Relaxed structures: Mg3Cd3S4Te2

One point defect at a time was put into Mg3Cd3S4Te2: Cd vacancy (next to 1 S and 3 Te); Cd vacancy (next to 3 S and 1 Te). The perfect cell has 48 atoms. Its lattice was held, and the atoms relaxed.

Mg3Cd3S4Te2 (P3m1), relaxed in r2SCAN (our DFT code):
{"group": "P3m1", "cell": {"a": 4.248, "c": 20.926}, "sites": [["Cd", "1b", "1/3", "2/3", 0.3286], ["Cd", "1b", "1/3", "2/3", 0.8253], ["Cd", "1c", "2/3", "1/3", 0.1701], ["Mg", "1a", 0, 0, 0.5219], ["Mg", "1a", 0, 0, 0.9802], ["Mg", "1c", "2/3", "1/3", 0.6715], ["S", "1a", 0, 0, 0.8634], ["S", "1b", "1/3", "2/3", 0.2078], ["S", "1b", "1/3", "2/3", 0.7033], ["S", "1c", "2/3", "1/3", 0.5544], ["Te", "1a", 0, 0, 0.3886], ["Te", "1c", "2/3", "1/3", 0.035]]}

Mg3Cd3S4Te2 (P3m1), relaxed in PBEsol (our DFT code):
{"group": "P3m1", "cell": {"a": 4.22, "c": 20.786}, "sites": [["Cd", "1b", "1/3", "2/3", 0.1748], ["Cd", "1b", "1/3", "2/3", 0.6718], ["Cd", "1c", "2/3", "1/3", 0.8293], ["Mg", "1a", 0, 0, 0.02], ["Mg", "1a", 0, 0, 0.4781], ["Mg", "1c", "2/3", "1/3", 0.3281], ["S", "1a", 0, 0, 0.1375], ["S", "1b", "1/3", "2/3", 0.2965], ["S", "1b", "1/3", "2/3", 0.7922], ["S", "1c", "2/3", "1/3", 0.4459], ["Te", "1a", 0, 0, 0.612], ["Te", "1c", "2/3", "1/3", 0.9639]]}

Mg3Cd3S4Te2 (P3m1), relaxed in LDA (CP2K):
{"group": "P3m1", "cell": {"a": 4.21, "c": 20.7}, "sites": [["Cd", "1b", "1/3", "2/3", 0.3279], ["Cd", "1b", "1/3", "2/3", 0.8257], ["Cd", "1c", "2/3", "1/3", 0.1706], ["Mg", "1a", 0, 0, 0.5219], ["Mg", "1a", 0, 0, 0.98], ["Mg", "1c", "2/3", "1/3", 0.6727], ["S", "1a", 0, 0, 0.8622], ["S", "1b", "1/3", "2/3", 0.2076], ["S", "1b", "1/3", "2/3", 0.7038], ["S", "1c", "2/3", "1/3", 0.5544], ["Te", "1a", 0, 0, 0.3874], ["Te", "1c", "2/3", "1/3", 0.0358]]}

A neutral Cd vacancy (next to 1 S and 3 Te) in Mg3Cd3S4Te2 (P3m1), 48-atom cell, spin-polarized, relaxed in r2SCAN (our DFT code):
{"group": "P3m1", "cell": {"a": 8.496, "c": 20.926}, "sites": [["Cd", "1a", 0, 0, 0.1749], ["Cd", "1c", "2/3", "1/3", 0.8276], ["Cd", "3d", 0.1592, 0.3183, 0.8248], ["Cd", "3d", 0.5002, 0.0004, 0.1754], ["Cd", "3d", 0.5062, 0.0124, 0.6696], ["Mg", "1b", "1/3", "2/3", 0.0195], ["Mg", "1b", "1/3", "2/3", 0.4772], ["Mg", "1c", "2/3", "1/3", 0.3313], ["Mg", "3d", 0.1663, 0.3327, 0.3296], ["Mg", "3d", 0.3314, 0.1657, 0.0192], ["Mg", "3d", 0.3325, 0.1663, 0.4821], ["S", "1a", 0, 0, 0.2972], ["S", "1a", 0, 0, 0.7828], ["S", "1b", "1/3", "2/3", 0.1369], ["S", "1c", "2/3", "1/3", 0.4496], ["S", "3d", 0.0006, 0.5003, 0.7903], ["S", "3d", 0.1665, 0.3329, 0.447], ["S", "3d", 0.3334, 0.1667, 0.1365], ["S", "3d", 0.5003, 0.0006, 0.2978], ["Te", "1b", "1/3", "2/3", 0.6119], ["Te", "1c", "2/3", "1/3", 0.9641], ["Te", "3d", 0.1671, 0.3342, 0.9626], ["Te", "3d", 0.2867, 0.1434, 0.6167]]}

A neutral Cd vacancy (next to 1 S and 3 Te) in Mg3Cd3S4Te2 (P3m1), 48-atom cell, spin-polarized, relaxed in PBEsol (our DFT code):
{"group": "P3m1", "cell": {"a": 8.44, "c": 20.786}, "sites": [["Cd", "1a", 0, 0, 0.175], ["Cd", "1c", "2/3", "1/3", 0.8266], ["Cd", "3d", 0.1589, 0.3178, 0.8235], ["Cd", "3d", 0.5002, 0.0004, 0.1756], ["Cd", "3d", 0.5072, 0.0144, 0.6691], ["Mg", "1b", "1/3", "2/3", 0.0192], ["Mg", "1b", "1/3", "2/3", 0.4774], ["Mg", "1c", "2/3", "1/3", 0.3319], ["Mg", "3d", 0.1663, 0.3325, 0.3296], ["Mg", "3d", 0.331, 0.1655, 0.0191], ["Mg", "3d", 0.332, 0.166, 0.4836], ["S", "1a", 0, 0, 0.2969], ["S", "1a", 0, 0, 0.7803], ["S", "1b", "1/3", "2/3", 0.1375], ["S", "1c", "2/3", "1/3", 0.451], ["S", "3d", 0.0005, 0.5003, 0.7898], ["S", "3d", 0.1663, 0.3326, 0.4477], ["S", "3d", 0.3334, 0.1667, 0.1372], ["S", "3d", 0.5004, 0.0008, 0.2978], ["Te", "1b", "1/3", "2/3", 0.6127], ["Te", "1c", "2/3", "1/3", 0.9626], ["Te", "3d", 0.1671, 0.3342, 0.9607], ["Te", "3d", 0.2791, 0.1395, 0.6187]]}

A neutral Cd vacancy (next to 3 S and 1 Te) in Mg3Cd3S4Te2 (P3m1), 48-atom cell, relaxed in r2SCAN (our DFT code):
{"group": "P3m1", "cell": {"a": 8.496, "c": 20.926}, "sites": [["Cd", "1b", "1/3", "2/3", 0.1724], ["Cd", "1b", "1/3", "2/3", 0.6761], ["Cd", "3d", 0.3334, 0.1667, 0.1743], ["Cd", "3d", 0.3342, 0.1671, 0.6795], ["Cd", "3d", 0.5063, 0.0125, 0.8255], ["Mg", "1a", 0, 0, 0.3279], ["Mg", "1c", "2/3", "1/3", 0.0192], ["Mg", "1c", "2/3", "1/3", 0.4769], ["Mg", "3d", 0.0007, 0.5003, 0.3276], ["Mg", "3d", 0.1585, 0.3171, 0.0191], ["Mg", "3d", 0.1667, 0.3334, 0.4773], ["S", "1a", 0, 0, 0.4457], ["S", "1b", "1/3", "2/3", 0.2957], ["S", "1b", "1/3", "2/3", 0.7943], ["S", "1c", "2/3", "1/3", 0.1367], ["S", "3d", 0.0003, 0.5002, 0.4455], ["S", "3d", 0.166, 0.332, 0.1365], ["S", "3d", 0.3247, 0.1623, 0.7955], ["S", "3d", 0.3334, 0.1667, 0.2969], ["Te", "1a", 0, 0, 0.9514], ["Te", "1c", "2/3", "1/3", 0.6118], ["Te", "3d", 0.0035, 0.5017, 0.9643], ["Te", "3d", 0.1657, 0.3314, 0.6121]]}

A neutral Cd vacancy (next to 3 S and 1 Te) in Mg3Cd3S4Te2 (P3m1), 48-atom cell, relaxed in PBEsol (our DFT code):
{"group": "P3m1", "cell": {"a": 8.44, "c": 20.786}, "sites": [["Cd", "1b", "1/3", "2/3", 0.1718], ["Cd", "1b", "1/3", "2/3", 0.6766], ["Cd", "3d", 0.3333, 0.1666, 0.1744], ["Cd", "3d", 0.3343, 0.1672, 0.6803], ["Cd", "3d", 0.5068, 0.0137, 0.8244], ["Mg", "1a", 0, 0, 0.3277], ["Mg", "1c", "2/3", "1/3", 0.019], ["Mg", "1c", "2/3", "1/3", 0.4776], ["Mg", "3d", 0.0009, 0.5004, 0.3274], ["Mg", "3d", 0.1568, 0.3136, 0.0185], ["Mg", "3d", 0.1667, 0.3334, 0.478], ["S", "1a", 0, 0, 0.4462], ["S", "1b", "1/3", "2/3", 0.2949], ["S", "1b", "1/3", "2/3", 0.7948], ["S", "1c", "2/3", "1/3", 0.1373], ["S", "3d", 0.0004, 0.5002, 0.4459], ["S", "3d", 0.1658, 0.3316, 0.1366], ["S", "3d", 0.3217, 0.1609, 0.7964], ["S", "3d", 0.3334, 0.1667, 0.2966], ["Te", "1a", 0, 0, 0.9469], ["Te", "1c", "2/3", "1/3", 0.6133], ["Te", "3d", 0.0044, 0.5022, 0.9628], ["Te", "3d", 0.1655, 0.331, 0.6134]]}

A neutral Cd vacancy (next to 3 S and 1 Te) in Mg3Cd3S4Te2 (P3m1), 48-atom cell, relaxed in LDA (CP2K):
{"group": "P3m1", "cell": {"a": 8.42, "c": 20.7}, "sites": [["Cd", "1b", "1/3", "2/3", 0.1713], ["Cd", "1b", "1/3", "2/3", 0.6763], ["Cd", "3d", 0.3331, 0.1666, 0.6809], ["Cd", "3d", 0.3333, 0.1667, 0.174], ["Cd", "3d", 0.5071, 0.0142, 0.8239], ["Mg", "1a", 0, 0, 0.3273], ["Mg", "1c", "2/3", "1/3", 0.0183], ["Mg", "1c", "2/3", "1/3", 0.4791], ["Mg", "3d", 0.0008, 0.5004, 0.3274], ["Mg", "3d", 0.1562, 0.3124, 0.0177], ["Mg", "3d", 0.1666, 0.3333, 0.4786], ["S", "1a", 0, 0, 0.446], ["S", "1b", "1/3", "2/3", 0.2945], ["S", "1b", "1/3", "2/3", 0.7948], ["S", "1c", "2/3", "1/3", 0.1371], ["S", "3d", 0.0001, 0.5001, 0.4462], ["S", "3d", 0.1657, 0.3315, 0.1363], ["S", "3d", 0.3178, 0.1589, 0.7974], ["S", "3d", 0.3334, 0.1667, 0.2963], ["Te", "1a", 0, 0, 0.9449], ["Te", "1c", "2/3", "1/3", 0.6152], ["Te", "3d", 0.0044, 0.5022, 0.9624], ["Te", "3d", 0.1653, 0.3306, 0.6142]]}
